Relaxed structures: KMgCuS2

In KMgCuS2, one S atom in 12 was replaced by P, As or Bi. All runs used one cell of 30 atoms, in which the atoms and the lattice relaxed.

KMgCuS2 (P-1), relaxed in HSE06:
{"group": "P-1", "cell": {"a": 5.453, "b": 6.505, "c": 7.112, "alpha": 105.55, "beta": 90.0, "gamma": 90.01}, "sites": [["Cu", "1f", 0.5, 0, 0.5], ["Cu", "1h", 0.5, 0.5, 0.5], ["K", "2i", 0.276, 0.75, 0], ["Mg", "2i", 0.0042, 0.25, 0.5], ["S", "2i", 0.2126, 0.4387, 0.2851], ["S", "2i", 0.2126, 0.0613, 0.7149]]}

KMgCuS2 (P-1), relaxed in PBEsol (doubtful: it relaxed to a cell whose proportions differ from the given one's by over 8%):
{"group": "P-1", "cell": {"a": 5.265, "b": 6.44, "c": 7.076, "alpha": 73.51, "beta": 90.0, "gamma": 89.98}, "sites": [["Cu", "1f", 0.5, 0, 0.5], ["Cu", "1h", 0.5, 0.5, 0.5], ["K", "2i", 0.2769, 0.25, 0], ["Mg", "2i", 0.0046, 0.75, 0.5], ["S", "2i", 0.2164, 0.5675, 0.2772], ["S", "2i", 0.2164, 0.9324, 0.7228]]}

KMgCuS2 (started in P-1), relaxed in r2SCAN:
{"group": "P2/c", "cell": {"a": 7.12, "b": 5.38, "c": 6.439, "beta": 106.74}, "sites": [["Cu", "2c", 0, 0.5, 0], ["K", "2f", 0.5, 0.2763, 0.25], ["Mg", "2e", 0, 0.0046, 0.75], ["S", "4g", 0.2185, 0.216, 0.5677]]}

KMgCuS2 (P-1), relaxed in r2SCAN+D3(BJ):
{"group": "P-1", "cell": {"a": 5.362, "b": 6.284, "c": 7.092, "alpha": 71.77, "beta": 90.0, "gamma": 89.99}, "sites": [["Cu", "1f", 0.5, 0, 0.5], ["Cu", "1h", 0.5, 0.5, 0.5], ["K", "2i", 0.2746, 0.25, 0], ["Mg", "2i", 0.0036, 0.75, 0.5], ["S", "2i", 0.218, 0.5772, 0.2771], ["S", "2i", 0.218, 0.9227, 0.7229]]}

P substituting for S in KMgCuS2 (P-1), 1 in 12, spin-polarized, relaxed in HSE06:
30
Lattice="-1.7804 5.5583 6.2483 -7.0862 -5.4582 -0.048 5.3908 -5.476 6.1645" pbc="T T T"
Mg -4.013 -5.301 1.479
S 1.298 -1.245 2.597
S -3.014 1.21 3.442
S -3.228 -4.083 3.451
Cu -5.215 -3.022 4
K -1.243 -6.949 4.48
Mg -4.727 -5.679 4.524
K -1.366 -1.443 4.623
Mg -4.863 0.094 4.654
P 0.591 1.365 5.587
S 0.432 -4.351 5.759
Cu 1.805 -2.773 6.266
S 3.309 -6.647 6.5
Cu -5.319 -2.524 6.529
S -3.82 -6.681 6.554
S -3.861 -0.908 6.715
K -2.116 -9.404 7.661
Mg 1.437 -5.58 7.706
K -2.076 -3.979 7.735
Mg 1.439 0.084 7.681
K -2.21 1.648 7.784
S -0.414 -1.065 8.841
S -0.371 -6.679 8.917
Cu -6.097 -2.677 9.107
Cu 0.98 -2.669 9.219
S -4.675 -4.207 9.615
K 4.057 -1.371 10.746
Mg 0.535 0.117 10.818
S -1.354 -4.157 11.88
Cu 0.112 -2.624 12.239

P substituting for S in KMgCuS2 (P-1), 1 in 12, spin-polarized, relaxed in PBEsol (doubtful: it relaxed to a cell whose proportions differ from the given one's by over 8%):
30
Lattice="-1.8174 5.353 6.1377 -7.0677 -5.2873 0.028 5.2974 -5.2855 6.0072" pbc="T T T"
Mg -4.027 -5.077 1.491
S 1.206 -1.19 2.478
S -2.993 1.134 3.439
S -3.23 -3.947 3.495
Cu -5.241 -2.959 3.985
K -1.302 -6.648 4.455
Mg -4.757 -5.58 4.53
Mg 2.243 -5.149 4.482
K -1.373 -1.444 4.606
Mg -4.883 0.001 4.595
P 0.478 1.283 5.43
S 0.325 -4.131 5.671
S 3.264 -6.453 6.332
Cu 1.687 -2.655 6.397
Cu -5.403 -2.481 6.458
S -3.824 -6.489 6.604
S -3.892 -0.95 6.686
K -2.195 -9.149 7.508
Mg 1.357 -5.46 7.536
Mg 1.364 0.103 7.552
K -2.259 1.579 7.597
K -2.155 -3.813 7.674
S -0.494 -6.532 8.673
S -0.527 -1.037 8.677
Cu -6.14 -2.568 8.876
Cu 0.879 -2.599 9.084
S -4.718 -4 9.558
K 3.929 -1.363 10.419
S -1.486 -4.02 11.579
Cu 0.06 -2.558 11.757

P substituting for S in KMgCuS2 (P-1), 1 in 12, spin-polarized, relaxed in r2SCAN:
30
Lattice="-1.8453 5.4756 6.1286 -7.1142 -5.4007 0.0396 5.3282 -5.4068 5.9835" pbc="T T T"
Mg -4.047 -5.21 1.497
S 1.255 -1.223 2.473
S -3.049 1.181 3.446
S -3.266 -4.044 3.49
Cu -5.273 -3.011 3.987
K -1.315 -6.817 4.424
Mg -4.802 -5.653 4.521
Mg 2.255 -5.311 4.465
K -1.4 -1.467 4.57
Mg -4.924 0.037 4.599
P 0.499 1.326 5.421
S 0.35 -4.243 5.63
S 3.245 -6.593 6.344
Cu 1.706 -2.721 6.29
Cu -5.458 -2.533 6.468
S -3.89 -6.626 6.573
S -3.958 -0.967 6.674
K -2.218 -9.34 7.501
Mg 1.351 -5.548 7.526
Mg 1.362 0.095 7.523
K -2.186 -3.905 7.635
K -2.289 1.61 7.598
S -0.519 -1.064 8.637
S -0.477 -6.656 8.673
Cu -6.203 -2.638 8.91
Cu 0.873 -2.651 9.04
S -4.796 -4.115 9.546
K 3.938 -1.384 10.407
S -1.49 -4.111 11.57
Cu 0.017 -2.613 11.817

As substituting for S in KMgCuS2 (P-1), 1 in 12, spin-polarized, relaxed in HSE06:
30
Lattice="-1.8084 5.638 6.1986 -7.1366 -5.4756 -0.0823 5.4608 -5.4983 6.0651" pbc="T T T"
Mg -4.012 -5.387 1.473
S 1.325 -1.274 2.594
S -3.131 1.272 3.394
S -3.13 -4.237 3.475
Cu -4.888 -2.905 3.666
K -1.244 -6.989 4.377
Mg -4.797 -5.716 4.511
K -1.375 -1.409 4.544
Mg -4.943 0.163 4.628
As 0.498 1.473 5.382
S 0.444 -4.346 5.635
Cu 1.826 -2.792 6.214
S 3.301 -6.652 6.434
Cu -5.307 -2.509 6.387
S -3.818 -6.748 6.498
S -3.878 -0.877 6.627
K -2.112 -9.445 7.606
Mg 1.407 -5.564 7.587
K -2.104 -3.965 7.552
Mg 1.526 0.137 7.563
K -2.229 1.721 7.695
S -0.394 -0.967 8.669
S -0.429 -6.657 8.823
Cu -6.134 -2.644 8.965
Cu 0.967 -2.606 9.036
S -4.693 -4.16 9.469
K 4.047 -1.308 10.653
Mg 0.535 0.191 10.675
S -1.344 -4.119 11.779
Cu 0.099 -2.568 12.13

As substituting for S in KMgCuS2 (P-1), 1 in 12, spin-polarized, relaxed in PBEsol (doubtful: it relaxed to a cell whose proportions differ from the given one's by over 8%):
30
Lattice="-1.8523 5.4178 6.0892 -7.1185 -5.2755 -0.012 5.391 -5.2999 5.9142" pbc="T T T"
Mg -4.016 -5.116 1.475
S 1.247 -1.204 2.471
S -3.115 1.198 3.377
S -3.116 -4.066 3.507
Cu -4.94 -2.853 3.751
K -1.28 -6.674 4.366
Mg 2.287 -5.14 4.394
Mg -4.807 -5.584 4.506
K -1.394 -1.414 4.516
Mg -4.972 0.073 4.555
As 0.406 1.388 5.256
S 0.353 -4.119 5.555
S 3.284 -6.446 6.269
Cu 1.724 -2.67 6.339
Cu -5.363 -2.437 6.323
S -3.804 -6.522 6.538
S -3.894 -0.879 6.59
K -2.165 -9.16 7.434
Mg 1.342 -5.454 7.422
Mg 1.458 0.14 7.436
K -2.161 -3.782 7.505
K -2.286 1.66 7.524
S -0.506 -0.942 8.509
S -0.534 -6.518 8.583
Cu -6.177 -2.512 8.719
Cu 0.866 -2.531 8.93
S -4.735 -3.927 9.402
K 3.92 -1.295 10.31
S -1.466 -3.968 11.461
Cu 0.066 -2.494 11.629

As substituting for S in KMgCuS2 (P-1), 1 in 12, spin-polarized, relaxed in r2SCAN:
30
Lattice="-1.8762 5.5413 6.0853 -7.1603 -5.4017 0.0085 5.4062 -5.4276 5.9001" pbc="T T T"
Mg -4.043 -5.269 1.492
S 1.288 -1.247 2.469
S -3.16 1.239 3.396
S -3.178 -4.162 3.511
Cu -4.987 -2.898 3.746
K -1.301 -6.857 4.348
Mg 2.294 -5.319 4.385
Mg -4.853 -5.68 4.507
K -1.415 -1.433 4.493
Mg -5.007 0.109 4.568
As 0.428 1.418 5.251
S 0.373 -4.241 5.519
Cu 1.732 -2.741 6.238
S 3.258 -6.594 6.292
Cu -5.424 -2.505 6.354
S -3.881 -6.674 6.523
S -3.967 -0.912 6.589
Mg 1.334 -5.54 7.423
Mg 1.443 0.13 7.421
K -2.198 -9.364 7.453
K -2.202 -3.888 7.468
K -2.313 1.678 7.537
S -0.501 -0.985 8.487
S -0.525 -6.632 8.59
Cu -6.236 -2.6 8.775
Cu 0.863 -2.597 8.884
S -4.812 -4.065 9.412
K 3.935 -1.331 10.319
S -1.478 -4.07 11.482
Cu 0.013 -2.56 11.731

As substituting for S in KMgCuS2 (P-1), 1 in 12, spin-polarized, relaxed in r2SCAN+D3(BJ):
30
Lattice="-1.9526 5.5119 5.8964 -7.1501 -5.3894 0.1167 5.306 -5.4105 5.6293" pbc="T T T"
S -2.139 -1.186 0.471
Mg -4.056 -5.233 1.505
S 1.242 -1.235 2.296
S -3.184 1.23 3.388
S -3.21 -4.14 3.52
Cu -5.029 -2.889 3.685
K -1.363 -6.822 4.225
Mg 2.219 -5.307 4.212
Mg -4.906 -5.669 4.439
K -1.468 -1.427 4.361
Mg -5.059 0.075 4.473
As 0.347 1.401 5.014
S 0.282 -4.212 5.264
Cu 1.635 -2.729 6.024
Cu -5.525 -2.506 6.248
S -3.961 -6.667 6.446
S -4.048 -0.937 6.493
K -2.313 -9.361 7.181
Mg 1.224 -5.528 7.151
K -2.323 -3.884 7.23
Mg 1.334 0.125 7.162
K -2.407 1.649 7.312
S -0.633 -1.007 8.138
S -0.657 -6.631 8.22
Cu -6.373 -2.604 8.622
Cu 0.724 -2.605 8.602
S -4.936 -4.051 9.253
K 3.794 -1.342 9.896
S -1.644 -4.065 11.034
Cu -0.136 -2.573 11.276

Bi substituting for S in KMgCuS2 (P-1), 1 in 12, spin-polarized, relaxed in HSE06:
30
Lattice="-1.8196 5.6711 6.2982 -7.1388 -5.439 -0.1289 5.5728 -5.5551 6.2057" pbc="T T T"
Mg -3.962 -5.434 1.447
S 1.388 -1.323 2.672
S -3.168 1.318 3.38
S -3.062 -4.279 3.452
Cu -4.739 -2.855 3.526
K -1.159 -6.994 4.498
Mg -4.724 -5.729 4.541
K -1.411 -1.57 4.522
Mg 2.416 -5.442 4.604
Mg -4.918 0.175 4.673
Bi 0.269 1.469 5.462
S 0.514 -4.347 5.775
S -6.777 1.39 5.794
Cu 1.893 -2.788 6.363
Cu -5.187 -2.483 6.485
S -3.743 -6.705 6.572
S 3.372 -6.655 6.562
S -3.796 -0.821 6.664
K -2.011 -9.443 7.705
Mg 1.478 -5.573 7.728
K -1.988 -3.907 7.741
Mg 1.62 0.086 7.778
K -2.278 1.767 7.904
S -0.319 -0.961 8.914
S -0.319 -6.701 9.002
Cu -6.075 -2.627 9.024
Cu 1.032 -2.611 9.255
S -4.622 -4.108 9.611
K 4.083 -1.173 10.862
Cu 0.199 -2.574 12.353

Bi substituting for S in KMgCuS2 (P-1), 1 in 12, spin-polarized, relaxed in PBEsol (doubtful: it relaxed to a cell whose proportions differ from the given one's by over 8%):
30
Lattice="-1.8429 5.4182 6.1524 -7.1528 -5.262 -0.0439 5.4797 -5.3308 6.0358" pbc="T T T"
Mg -4.009 -5.178 1.456
S 1.274 -1.217 2.541
S -3.132 1.203 3.342
S -3.087 -4.147 3.506
Cu -4.848 -2.85 3.712
K -1.219 -6.685 4.5
Mg -4.769 -5.647 4.547
Mg 2.333 -5.096 4.505
K -1.449 -1.57 4.525
Mg -4.948 0.057 4.576
Bi 0.191 1.39 5.362
S 0.399 -4.104 5.689
S 3.334 -6.447 6.348
Cu -5.186 -2.419 6.319
Cu 1.781 -2.674 6.505
S -3.756 -6.522 6.618
S -3.791 -0.82 6.612
K -2.102 -9.199 7.5
Mg 1.394 -5.479 7.529
Mg 1.554 0.075 7.625
K -2.074 -3.752 7.688
K -2.376 1.709 7.743
Cu -6.172 -2.535 8.639
S -0.443 -6.575 8.726
S -0.438 -0.948 8.72
Cu 0.926 -2.551 9.106
S -4.725 -3.868 9.506
K 3.929 -1.183 10.39
S -1.357 -4.027 11.628
Cu 0.147 -2.517 11.769

Bi substituting for S in KMgCuS2 (P-1), 1 in 12, spin-polarized, relaxed in r2SCAN:
30
Lattice="-1.8575 5.553 6.1829 -7.177 -5.3751 -0.0502 5.5099 -5.4541 6.0536" pbc="T T T"
Mg -4.013 -5.317 1.461
S 1.331 -1.269 2.559
S -3.181 1.257 3.354
S -3.122 -4.229 3.5
Cu -4.851 -2.874 3.683
K -1.222 -6.856 4.494
Mg -4.793 -5.724 4.546
Mg 2.357 -5.264 4.518
K -1.454 -1.581 4.49
Mg -4.969 0.105 4.601
Bi 0.21 1.421 5.373
S 0.435 -4.217 5.681
S 3.326 -6.584 6.401
Cu 1.801 -2.731 6.436
Cu -5.243 -2.464 6.365
S -3.804 -6.645 6.606
S -3.844 -0.842 6.62
K -2.103 -9.381 7.534
Mg 1.402 -5.554 7.56
K -2.086 -3.825 7.674
Mg 1.557 0.081 7.65
K -2.366 1.731 7.788
Cu -6.171 -2.591 8.738
S -0.413 -6.675 8.776
S -0.415 -0.963 8.751
Cu 0.935 -2.594 9.107
S -4.748 -3.994 9.537
K 3.963 -1.209 10.472
S -1.333 -4.111 11.703
Cu 0.13 -2.565 11.927

Bi substituting for S in KMgCuS2 (P-1), 1 in 12, spin-polarized, relaxed in r2SCAN+D3(BJ):
30
Lattice="-1.8867 5.4982 6.0484 -7.145 -5.3365 0.0074 5.4243 -5.3966 5.867" pbc="T T T"
Mg -4.01 -5.261 1.454
S 1.273 -1.232 2.452
S -3.17 1.23 3.32
S -3.121 -4.197 3.488
Cu -4.862 -2.862 3.637
K -1.254 -6.778 4.412
Mg 2.302 -5.194 4.399
K -1.489 -1.558 4.381
Mg -4.808 -5.691 4.495
Mg -4.978 0.068 4.514
Bi 0.147 1.4 5.232
S 0.368 -4.15 5.506
S 3.268 -6.542 6.25
Cu 1.734 -2.696 6.322
Cu -5.255 -2.456 6.25
S -3.816 -6.595 6.547
S -3.854 -0.849 6.534
K -2.164 -9.316 7.31
Mg 1.326 -5.518 7.353
K -2.146 -3.787 7.512
Mg 1.498 0.09 7.474
K -2.404 1.705 7.658
S -0.507 -6.635 8.5
S -0.497 -0.95 8.516
Cu -6.226 -2.563 8.575
Cu 0.845 -2.574 8.912
S -4.793 -3.933 9.405
K 3.858 -1.208 10.157
S -1.436 -4.078 11.37
Cu 0.049 -2.553 11.58
